Relaxed structures: Cu2CdGeS2Te2

A uniaxial stress strained Cu2CdGeS2Te2 along [001]. Positive strain is tensile. Indices refer to the conventional cell of the ordered crystal (Fmm2). The atoms and the rest of the lattice relaxed, so that the only stress is the imposed one.

Cu2CdGeS2Te2 (Fmm2), relaxed in HSE06 (VASP):
{"group": "Fmm2", "cell": {"a": 8.222, "b": 8.365, "c": 11.289}, "sites": [["Cd", "4a", 0, 0, 0.2094], ["Cu", "8b", 0.25, 0.25, 0.0003], ["Ge", "4a", 0, 0, 0.7162], ["S", "8d", 0.2207, 0, 0.5942], ["Te", "8c", 0, 0.2369, 0.8607]]}

Cu2CdGeS2Te2 (Fmm2), relaxed in PBEsol (VASP):
{"group": "Fmm2", "cell": {"a": 8.167, "b": 8.207, "c": 11.185}, "sites": [["Cd", "4a", 0, 0, 0.206], ["Cu", "8b", 0.25, 0.25, 0.0011], ["Ge", "4a", 0, 0, 0.7167], ["S", "8d", 0.2245, 0, 0.5906], ["Te", "8c", 0, 0.241, 0.865]]}

Cu2CdGeS2Te2 (Fmm2), relaxed in SOGGA (VASP):
{"group": "Fmm2", "cell": {"a": 8.136, "b": 8.173, "c": 11.11}, "sites": [["Cd", "4a", 0, 0, 0.2045], ["Cu", "8b", 0.25, 0.25, 0.0017], ["Ge", "4a", 0, 0, 0.7171], ["S", "8d", 0.2239, 0, 0.5903], ["Te", "8c", 0, 0.2415, 0.8651]]}

Cu2CdGeS2Te2 (Fmm2), -0.75% uniaxial strain along [001], relaxed in HSE06 (VASP):
{"group": "Fmm2", "cell": {"a": 8.252, "b": 8.389, "c": 11.207}, "sites": [["Cd", "4a", 0, 0, 0.2092], ["Cu", "8b", 0.25, 0.25, 0.0003], ["Ge", "4a", 0, 0, 0.7161], ["S", "8d", 0.2206, 0, 0.594], ["Te", "8c", 0, 0.2369, 0.861]]}

Cu2CdGeS2Te2 (Fmm2), -0.75% uniaxial strain along [001], relaxed in PBEsol (VASP):
{"group": "Fmm2", "cell": {"a": 8.195, "b": 8.226, "c": 11.102}, "sites": [["Cd", "4a", 0, 0, 0.2056], ["Cu", "8b", 0.25, 0.25, 0.0011], ["Ge", "4a", 0, 0, 0.7167], ["S", "8d", 0.2243, 0, 0.5905], ["Te", "8c", 0, 0.241, 0.8652]]}

Cu2CdGeS2Te2 (Fmm2), -0.75% uniaxial strain along [001], relaxed in r2SCAN (VASP):
{"group": "Fmm2", "cell": {"a": 8.272, "b": 8.31, "c": 11.139}, "sites": [["Cd", "4a", 0, 0, 0.2063], ["Cu", "8b", 0.25, 0.25, 0.0005], ["Ge", "4a", 0, 0, 0.7165], ["S", "8d", 0.2219, 0, 0.5921], ["Te", "8c", 0, 0.239, 0.864]]}

Cu2CdGeS2Te2 (Fmm2), -0.75% uniaxial strain along [001], relaxed in SOGGA (VASP):
{"group": "Fmm2", "cell": {"a": 8.162, "b": 8.19, "c": 11.027}, "sites": [["Cd", "4a", 0, 0, 0.2041], ["Cu", "8b", 0.25, 0.25, 0.0018], ["Ge", "4a", 0, 0, 0.717], ["S", "8d", 0.2236, 0, 0.5902], ["Te", "8c", 0, 0.2415, 0.8654]]}

Cu2CdGeS2Te2 (Fmm2), +0.75% uniaxial strain along [001], relaxed in HSE06 (VASP):
{"group": "Fmm2", "cell": {"a": 8.198, "b": 8.345, "c": 11.377}, "sites": [["Cd", "4a", 0, 0, 0.2096], ["Cu", "8b", 0.25, 0.25, 0.0002], ["Ge", "4a", 0, 0, 0.7163], ["S", "8d", 0.221, 0, 0.5944], ["Te", "8c", 0, 0.2369, 0.8604]]}

Cu2CdGeS2Te2 (Fmm2), +0.75% uniaxial strain along [001], relaxed in PBEsol (VASP):
{"group": "Fmm2", "cell": {"a": 8.14, "b": 8.188, "c": 11.269}, "sites": [["Cd", "4a", 0, 0, 0.2063], ["Cu", "8b", 0.25, 0.25, 0.001], ["Ge", "4a", 0, 0, 0.7168], ["S", "8d", 0.2247, 0, 0.5907], ["Te", "8c", 0, 0.241, 0.8647]]}

Cu2CdGeS2Te2 (Fmm2), +0.75% uniaxial strain along [001], relaxed in r2SCAN (VASP):
{"group": "Fmm2", "cell": {"a": 8.217, "b": 8.272, "c": 11.308}, "sites": [["Cd", "4a", 0, 0, 0.2068], ["Cu", "8b", 0.25, 0.25, 0.0006], ["Ge", "4a", 0, 0, 0.7166], ["S", "8d", 0.2223, 0, 0.5923], ["Te", "8c", 0, 0.2391, 0.8633]]}

Cu2CdGeS2Te2 (Fmm2), +0.75% uniaxial strain along [001], relaxed in SOGGA (VASP):
{"group": "Fmm2", "cell": {"a": 8.108, "b": 8.155, "c": 11.194}, "sites": [["Cd", "4a", 0, 0, 0.2049], ["Cu", "8b", 0.25, 0.25, 0.0017], ["Ge", "4a", 0, 0, 0.7171], ["S", "8d", 0.2241, 0, 0.5904], ["Te", "8c", 0, 0.2415, 0.8649]]}

Cu2CdGeS2Te2 (Fmm2), +1.5% uniaxial strain along [001], relaxed in HSE06 (VASP):
{"group": "Fmm2", "cell": {"a": 8.176, "b": 8.327, "c": 11.461}, "sites": [["Cd", "4a", 0, 0, 0.2098], ["Cu", "8b", 0.25, 0.25, 0.0002], ["Ge", "4a", 0, 0, 0.7163], ["S", "8d", 0.2211, 0, 0.5947], ["Te", "8c", 0, 0.2369, 0.8601]]}

Cu2CdGeS2Te2 (Fmm2), +1.5% uniaxial strain along [001], relaxed in PBEsol (VASP):
{"group": "Fmm2", "cell": {"a": 8.113, "b": 8.169, "c": 11.353}, "sites": [["Cd", "4a", 0, 0, 0.2066], ["Cu", "8b", 0.25, 0.25, 0.001], ["Ge", "4a", 0, 0, 0.7168], ["S", "8d", 0.2249, 0, 0.5908], ["Te", "8c", 0, 0.241, 0.8644]]}

Cu2CdGeS2Te2 (Fmm2), +1.5% uniaxial strain along [001], relaxed in r2SCAN (VASP):
{"group": "Fmm2", "cell": {"a": 8.192, "b": 8.252, "c": 11.392}, "sites": [["Cd", "4a", 0, 0, 0.2071], ["Cu", "8b", 0.25, 0.25, 0.0005], ["Ge", "4a", 0, 0, 0.7166], ["S", "8d", 0.2225, 0, 0.5924], ["Te", "8c", 0, 0.2391, 0.8631]]}

Cu2CdGeS2Te2 (Fmm2), +1.5% uniaxial strain along [001], relaxed in SOGGA (VASP):
{"group": "Fmm2", "cell": {"a": 8.081, "b": 8.136, "c": 11.277}, "sites": [["Cd", "4a", 0, 0, 0.2053], ["Cu", "8b", 0.25, 0.25, 0.0016], ["Ge", "4a", 0, 0, 0.7171], ["S", "8d", 0.2243, 0, 0.5905], ["Te", "8c", 0, 0.2415, 0.8646]]}

Cu2CdGeS2Te2 (Fmm2), +1.5% uniaxial strain along [001], other dimensions held, relaxed in HSE06 (VASP):
{"group": "Fmm2", "cell": {"a": 8.227, "b": 8.368, "c": 11.461}, "sites": [["Cd", "4a", 0, 0, 0.2105], ["Cu", "8b", 0.25, 0.25, 0.4998], ["Ge", "4a", 0, 0, 0.716], ["S", "8d", 0.2209, 0, 0.5949], ["Te", "8c", 0, 0.2364, 0.8601]]}

Cu2CdGeS2Te2 (Fmm2), +1.5% uniaxial strain along [001], other dimensions held, relaxed in PBEsol (VASP):
{"group": "Fmm2", "cell": {"a": 8.167, "b": 8.207, "c": 11.353}, "sites": [["Cd", "4a", 0, 0, 0.207], ["Cu", "8b", 0.25, 0.25, 0.0007], ["Ge", "4a", 0, 0, 0.7165], ["S", "8d", 0.2248, 0, 0.5909], ["Te", "8c", 0, 0.2406, 0.8646]]}

Cu2CdGeS2Te2 (Fmm2), +1.5% uniaxial strain along [001], other dimensions held, relaxed in r2SCAN (VASP):
{"group": "Fmm2", "cell": {"a": 8.245, "b": 8.292, "c": 11.392}, "sites": [["Cd", "4a", 0, 0, 0.2077], ["Cu", "8b", 0.25, 0.25, 0.0002], ["Ge", "4a", 0, 0, 0.7163], ["S", "8d", 0.2224, 0, 0.5926], ["Te", "8c", 0, 0.2386, 0.8632]]}

Cu2CdGeS2Te2 (Fmm2), +1.5% uniaxial strain along [001], other dimensions held, relaxed in SOGGA (VASP):
{"group": "Fmm2", "cell": {"a": 8.136, "b": 8.173, "c": 11.277}, "sites": [["Cd", "4a", 0, 0, 0.2057], ["Cu", "8b", 0.25, 0.25, 0.0013], ["Ge", "4a", 0, 0, 0.7168], ["S", "8d", 0.2243, 0, 0.5906], ["Te", "8c", 0, 0.2411, 0.8648]]}
